Computed properties of SrZrP2O8 (P-3m1)

This crystal was derived from BaHfP2O8 (P-3m1) by replacing Hf by Zr, then replacing Ba by Sr.

HSE06: hybrid DFT (our DFT code), gave the structure
r2SCAN: meta-GGA DFT (our DFT code), relaxed for itself
SevenNet-0: machine-learned potential, relaxed for itself
MS-PBEl: meta-GGA DFT (VASP), relaxed for itself

Computing times, on virtual CPUs of a shared AMD EPYC server
Method | k-points | One run
HSE06 (our DFT code) | 6×6×3 | 55 s on 2 CPUs
r2SCAN (our DFT code) | 6×6×3 | 24 s on 1 CPU
MS-PBEl (VASP) | 6×6×3 | not given
SCAN (VASP) | 6×6×3 | not given
r2SCANh+SOC (our DFT code) | 5×5×3 | 1.8 min on 8 CPUs
HSE06+BSE (VASP) | 6×6×3 | not given
SevenNet-0 | n/a | under 1 s on 1 CPU
One run is the wall time to compute the 12-atom cell from scratch, at fixed geometry with those k-points, plus any analysis of its bands, orbitals and charges, which differs between methods. Semilocal runs correct the energies, forces and stresses of r2SCANh+SOC (our DFT code) for a coarse k-mesh, and a single run's time leaves them out. The time of a method with +BSE in its name includes its semilocal bands and screening, but not the run whose gap it borrows.

A machine-learned potential finds that this structure, once disturbed, distorts and gains at least 14 meV per atom. The formation energy's elemental references include orthorhombic P. MS-PBEl is a meta-GGA “made simple”, meant for molecules on metals. MS-PBEl typically makes a semiconductor's gap 0.7 eV too narrow.

Property | HSE06 | r2SCAN | SevenNet-0 | MS-PBEl
Band gap (eV) | 5.51 | 4.30 | n/a | 4.17
Formation energy (eV/atom) | −2.941 | −3.038 | −2.832 | −2.816
Volume per atom (Å³) | 14.18 | 14.05 | 14.66 | 14.66
Bulk modulus (GPa) | n/a | n/a | 67 | n/a
Harmonic-mean electron mass (m_e) | n/a | 0.842 | n/a | 0.866
Harmonic-mean hole mass (m_e) | n/a | 2.25 | n/a | 2.25
Shear modulus (GPa) | n/a | n/a | 35 | n/a

In HSE06 the gap is indirect. LDA in our DFT code disagrees on the bulk modulus, giving 87 GPa. Excitons were added by the Bethe-Salpeter equation (HSE06+BSE, in VASP), on PBEsol bands moved rigidly to the gap of HSE06. In tests, such excitons' binding energies lay up to 35% above those of published calculations. The ions are held still. In a polar crystal their screening weakens the real binding, at times severalfold if it is well under 1 eV. The equation's k-mesh and limited bands can put its refractive index 5% off, or 10% near the absorption edge. HSE06's gap is often 1 to 3 eV too narrow in a wide-gap crystal, and about 1 eV in a thin film, which puts the excitons too low by as much, and an index up to 15% too high. In HSE06+BSE, the lowest direct exciton's binding energy is 0.96 eV, the lowest bright exciton's energy is 4.88 eV and the mean refractive index at 589 nm is 1.81. The binding energy counts from the smallest direct gap, and that exciton is dark or weak.

At 0 K, HSE06 finds it unstable, with imaginary vibration at the zone centre (down to 54i cm⁻¹).

data_SrZrP2O8
_symmetry_space_group_name_H-M 'P-3m1'
_symmetry_Int_Tables_number 164
_cell_length_a 5.242
_cell_length_b 5.242
_cell_length_c 7.151
_cell_angle_alpha 90
_cell_angle_beta 90
_cell_angle_gamma 120
loop_
_atom_site_label
_atom_site_fract_x
_atom_site_fract_y
_atom_site_fract_z
O1 0.3333 0.6667 0.0293
O2 0.1748 0.3496 0.3164
P1 0.3333 0.6667 0.2385
Sr1 0 0 0
Zr1 0 0 0.5